Computed properties of InY2Ag (P4/mmm)

InY2Ag was built from MgY2Ag (P4/mmm) by replacing Mg by In.

How was it computed?
r2SCAN: meta-GGA DFT (our DFT code), gave the structure
HSE06: hybrid DFT (our DFT code), relaxed for itself
PBEsol: plane-wave DFT (our DFT code), relaxed for itself
LDA+SOC: all-electron DFT (Elk), at the r2SCAN geometry

Computing times, on virtual CPUs of a shared AMD EPYC server
Method | k-points | One run
r2SCAN (our DFT code) | 10×10×5 | 38 s on 1 CPU
r2SCAN (GPAW) | 10×10×5 | not given
PBEsol (our DFT code) | 10×10×5 | 22 s on 1 CPU
LDA+SOC (Elk) | 10×10×5 | not given
r2SCAN+SOC (our DFT code) | 10×10×5 | 82 s on 2 CPUs
HSE06 (our DFT code) | 8×8×4 | 73 s on 2 CPUs
One run is the wall time to compute the 4-atom cell from scratch, at fixed geometry with those k-points, plus any analysis of its bands, orbitals and charges, which differs between methods.

The Fermi velocity is from interpolated bands, which at times puts it 10 to 20% too low. HSE06 tends to make a metal's bands too wide and its moments too large, so a GGA is often nearer to measurement. The density of states is a broadened average over interpolated bands, and can be 20% or more from the value at the Fermi level itself.

Where are the atoms?
data_InY2Ag
_symmetry_space_group_name_H-M 'P4/mmm'
_symmetry_Int_Tables_number 123
_cell_length_a 3.635
_cell_length_b 3.635
_cell_length_c 7.638
_cell_angle_alpha 90
_cell_angle_beta 90
_cell_angle_gamma 90
loop_
_atom_site_label
_atom_site_fract_x
_atom_site_fract_y
_atom_site_fract_z
In1 0.5 0.5 0
Y1 0 0 0.2625
Ag1 0.5 0.5 0.5

What does the calculation predict?
Property | r2SCAN | HSE06 | PBEsol | LDA+SOC
Formation energy (eV/atom) | −0.500 | −0.506 | −0.461 | n/a
Volume per atom (Å³) | 25.23 | 25.45 | 24.28 | n/a
Bulk modulus (GPa) | n/a | 65 | 70 | n/a
Density of states at E_F (states/eV per atom) | 0.67 | 0.45 | 0.80 | 0.83
Shear modulus (GPa) | n/a | 35 | 32 | n/a
Debye temperature from elasticity (K) | n/a | 259 | 247 | n/a
Highest phonon at Γ (cm⁻¹) | 150 | 153 | 150 | n/a
Mean Fermi velocity (10⁵ m/s) | 3.9 | 5.3 | 3.2 | 3.1

It has no band gap in r2SCAN, and the states at the Fermi level are mainly Y d. It has none in HSE06 either.

What is known of its stability?
At 0 K, r2SCAN finds no imaginary vibration at the zone centre.